Computed properties of BaSrHfS4 (Cmmm)

BaSrHfS4 was derived from BaSrHfS4 (I4mm) by rearranging the Sr and Ba atoms into a pattern of space group Cmmm.

Method
We optimised the atoms and lattice with plane-wave HSE06 in our DFT code, keeping the symmetry. For comparison we relaxed it with r2SCAN (our DFT code) and the machine-learned potential SevenNet-0.

Computing times, on virtual CPUs of a shared Intel Xeon server
Method | k-points | One run
HSE06 (our DFT code) | 4×4×4 | 3.3 min on 4 CPUs
HSE06 (VASP) | 3×3×3 | not given
r2SCAN (our DFT code) | 4×4×4 | 2.5 min on 1 CPU
GLLB-SC (GPAW) | 4×4×4 | not given
HISS (our DFT code) | 2×2×2 | 2.3 min on 1 CPU
SevenNet-0 | n/a | under 1 s on 1 CPU
One run is the wall time to compute the 14-atom cell from scratch, at fixed geometry with those k-points, plus any analysis of its bands, orbitals and charges, which differs between methods. Semilocal runs correct the energies, forces and stresses of HSE06 (VASP) for a coarse k-mesh, and a single run's time leaves them out.

A machine-learned potential finds that this structure, once disturbed, distorts and gains at least 17 meV per atom. The formation energy's elemental references include the S8 molecule.

Structure
data_BaSrHfS4
_symmetry_space_group_name_H-M 'Cmmm'
_symmetry_Int_Tables_number 65
_cell_length_a 6.966
_cell_length_b 15.406
_cell_length_c 6.967
_cell_angle_alpha 90
_cell_angle_beta 90
_cell_angle_gamma 90
loop_
_atom_site_label
_atom_site_fract_x
_atom_site_fract_y
_atom_site_fract_z
S1 0 0.3333 0
S2 0 0.1636 0.5
S3 0.2465 0 0.2458
Sr1 0 0.1415 0
Ba1 0 0.3582 0.5
Hf1 0 0 0.5
Hf2 0 0.5 0

Hf has 6 S at 2.46 to 2.57 Å.

Properties
Property | HSE06 | r2SCAN | SevenNet-0
Band gap (eV) | 1.51 | 1.05 | n/a
Formation energy (eV/atom) | −2.066 | −2.191 | −1.894
Volume per atom (Å³) | 26.70 | 26.75 | 27.09

In HSE06 the gap is direct in this ordered cell; the valence edge is mainly S p; the conduction edge is mainly Hf d. PBEsol in our DFT code disagrees on the band gap, giving 0.55 eV. The hybrid HISS in our DFT code disagrees on the band gap, giving 1.91 eV.

Stability
At 0 K, PBEsol in our DFT code finds it unstable, with imaginary vibration at the zone centre (down to 77i cm⁻¹).